Relaxed structures: Ta3WMn2

The outermost plane of Mn on both faces of a (101) film of Ta3WMn2 was replaced by Cr, Fe or Co. The film has 24 atoms in its cell. They relaxed, at the in-plane lattice that an earlier step gave it.

A (101) film of Ta3WMn2, about 12 Å thick ({310} on the underlying cubic axes), spin-polarized, relaxed in PBEsol:
24
Lattice="9.821 0 0 0 3.0907 0 0 0 23.7962" pbc="T T F"
Mn 0.92 1.545 6.559
Ta 6.01 0 6.686
W 4.016 1.545 7.402
Ta 8.806 0 7.599
Ta 1.96 0 8.389
Mn 6.907 1.545 8.54
Mn 9.776 1.545 9.432
Ta 5.015 0 9.515
W 2.976 1.545 10.404
Ta 7.873 0 10.469
Ta 0.932 0 11.356
Mn 5.958 1.545 11.447
Mn 8.821 1.545 12.349
Ta 4.026 0 12.44
Ta 6.906 0 13.327
W 1.982 1.545 13.392
Ta 9.764 0 14.281
Mn 5.003 1.545 14.364
Mn 7.872 1.545 15.256
Ta 2.998 0 15.407
Ta 5.973 0 16.197
W 0.943 1.545 16.394
Ta 8.769 0 17.11
Mn 4.038 1.545 17.237

A (101) film of Ta3WMn2, about 12 Å thick ({310} on the underlying cubic axes), spin-polarized, relaxed in r2SCAN (doubtful):
24
Lattice="9.821 0 0 0 3.0907 0 0 0 23.7962" pbc="T T F"
Mn 1.005 1.545 6.251
Ta 6.017 0 6.638
W 3.994 1.545 7.35
Ta 8.811 0 7.56
Ta 1.945 0 8.351
Mn 6.905 1.545 8.504
Mn 9.773 1.545 9.407
Ta 5.002 0 9.487
W 2.969 1.545 10.381
Ta 7.871 0 10.457
Ta 0.935 0 11.357
Mn 5.957 1.545 11.436
Ta 4.024 0 12.439
Mn 8.822 1.545 12.36
Ta 6.908 0 13.34
W 1.989 1.545 13.415
Ta 9.777 0 14.309
Mn 5.006 1.545 14.389
Mn 7.874 1.545 15.293
Ta 3.013 0 15.445
Ta 5.968 0 16.237
W 0.964 1.545 16.446
Ta 8.762 0 17.158
Mn 3.953 1.545 17.545

A (101) film of Ta3WMn2, about 12 Å thick ({310} on the underlying cubic axes), with Cr for the outermost Mn, spin-polarized, relaxed in PBEsol:
24
Lattice="9.821 0 0 0 3.0907 0 0 0 23.6776" pbc="T T F"
Ta 5.96 0 6.617
Cr 0.882 1.545 6.555
W 3.987 1.545 7.35
Ta 8.786 0 7.522
Ta 1.934 0 8.347
Mn 6.895 1.545 8.471
Mn 9.769 1.545 9.368
Ta 5.016 0 9.458
W 2.975 1.545 10.348
Ta 7.87 0 10.406
Ta 0.93 0 11.296
Mn 5.959 1.545 11.391
Mn 8.82 1.545 12.287
Ta 4.028 0 12.381
Ta 6.909 0 13.272
W 1.983 1.545 13.33
Ta 9.763 0 14.22
Mn 5.01 1.545 14.309
Mn 7.884 1.545 15.207
Ta 3.024 0 15.331
Ta 5.993 0 16.155
W 0.971 1.545 16.328
Ta 8.819 0 17.061
Cr 4.076 1.545 17.122

A (101) film of Ta3WMn2, about 12 Å thick ({310} on the underlying cubic axes), with Cr for the outermost Mn, spin-polarized, relaxed in r2SCAN (doubtful):
24
Lattice="9.821 0 0 0 3.0907 0 0 0 23.6776" pbc="T T F"
Cr 1.022 1.545 6.175
Ta 6.028 0 6.585
W 4.007 1.545 7.291
Ta 8.84 0 7.511
Ta 1.934 0 8.282
Mn 6.906 1.545 8.447
Ta 5.005 0 9.429
Mn 9.774 1.545 9.352
W 2.967 1.545 10.319
Ta 7.87 0 10.397
Ta 0.936 0 11.299
Mn 5.957 1.545 11.375
Mn 8.823 1.545 12.302
Ta 4.022 0 12.379
Ta 6.909 0 13.28
W 1.991 1.545 13.358
Ta 9.774 0 14.249
Mn 5.005 1.545 14.325
Mn 7.873 1.545 15.23
Ta 3.024 0 15.396
Ta 5.94 0 16.167
W 0.951 1.545 16.386
Ta 8.751 0 17.093
Cr 3.936 1.545 17.503

A (101) film of Ta3WMn2, about 12 Å thick ({310} on the underlying cubic axes), with Fe for the outermost Mn, spin-polarized, relaxed in PBEsol:
24
Lattice="9.821 0 0 0 3.0907 0 0 0 23.6776" pbc="T T F"
Ta 5.975 0 6.619
Fe 0.787 1.545 6.759
W 4.011 1.545 7.331
Ta 8.823 0 7.516
Ta 1.934 0 8.321
Mn 6.9 1.545 8.471
Ta 5.017 0 9.449
Mn 9.762 1.545 9.403
W 2.977 1.545 10.345
Ta 7.873 0 10.405
Ta 0.931 0 11.296
Mn 5.959 1.545 11.381
Mn 8.82 1.545 12.296
Ta 4.027 0 12.381
Ta 6.906 0 13.273
W 1.981 1.545 13.332
Ta 9.763 0 14.228
Mn 5.017 1.545 14.275
Mn 7.879 1.545 15.207
Ta 3.024 0 15.357
Ta 5.956 0 16.162
W 0.947 1.545 16.347
Fe 4.171 1.545 16.918
Ta 8.804 0 17.058

A (101) film of Ta3WMn2, about 12 Å thick ({310} on the underlying cubic axes), with Fe for the outermost Mn, spin-polarized, relaxed in r2SCAN (doubtful):
24
Lattice="9.821 0 0 0 3.0907 0 0 0 23.6776" pbc="T T F"
Fe 0.937 1.545 6.452
Ta 6 0 6.553
W 4.004 1.545 7.274
Ta 8.798 0 7.509
Ta 1.95 0 8.278
Mn 6.903 1.545 8.435
Ta 4.999 0 9.423
Mn 9.762 1.545 9.352
W 2.972 1.545 10.328
Ta 7.866 0 10.399
Ta 0.937 0 11.292
Mn 5.957 1.545 11.373
Mn 8.822 1.545 12.304
Ta 4.021 0 12.386
Ta 6.913 0 13.278
W 1.986 1.545 13.349
Ta 9.78 0 14.255
Mn 5.017 1.545 14.325
Mn 7.876 1.545 15.243
Ta 3.008 0 15.399
Ta 5.981 0 16.169
W 0.954 1.545 16.403
Ta 8.779 0 17.125
Fe 4.021 1.545 17.226

A (101) film of Ta3WMn2, about 12 Å thick ({310} on the underlying cubic axes), with Co for the outermost Mn, relaxed in PBEsol:
24
Lattice="9.821 0 0 0 3.0907 0 0 0 23.6776" pbc="T T F"
Ta 5.961 0 6.606
Co 0.753 1.545 6.832
W 4.006 1.545 7.332
Ta 8.78 0 7.528
Ta 1.956 0 8.326
Mn 6.898 1.545 8.47
Mn 9.76 1.545 9.394
Ta 5.018 0 9.453
W 2.979 1.545 10.34
Ta 7.878 0 10.41
Ta 0.933 0 11.293
Mn 5.958 1.545 11.382
Mn 8.821 1.545 12.296
Ta 4.025 0 12.385
Ta 6.901 0 13.268
W 1.979 1.545 13.337
Ta 9.761 0 14.225
Mn 5.019 1.545 14.283
Mn 7.881 1.545 15.207
Ta 3.002 0 15.351
Ta 5.999 0 16.15
W 0.952 1.545 16.346
Co 4.205 1.545 16.846
Ta 8.818 0 17.072

A (101) film of Ta3WMn2, about 12 Å thick ({310} on the underlying cubic axes), with Co for the outermost Mn, relaxed in r2SCAN (doubtful: a missing or small moment may come from starting with too little spin, or none):
24
Lattice="9.821 0 0 0 3.0907 0 0 0 23.6776" pbc="T T F"
Ta 5.94 0 6.529
Co 0.746 1.545 6.774
W 3.998 1.545 7.277
Ta 8.771 0 7.486
Ta 1.94 0 8.295
Mn 6.889 1.545 8.427
Ta 5.009 0 9.421
Mn 9.753 1.545 9.37
W 2.971 1.545 10.322
Ta 7.873 0 10.394
Ta 0.932 0 11.295
Mn 5.957 1.545 11.372
Mn 8.822 1.545 12.306
Ta 4.026 0 12.383
Ta 6.906 0 13.284
W 1.987 1.545 13.355
Ta 9.77 0 14.256
Mn 5.026 1.545 14.308
Mn 7.89 1.545 15.25
Ta 3.018 0 15.382
Ta 6.008 0 16.191
W 0.96 1.545 16.401
Co 4.212 1.545 16.904
Ta 8.839 0 17.148
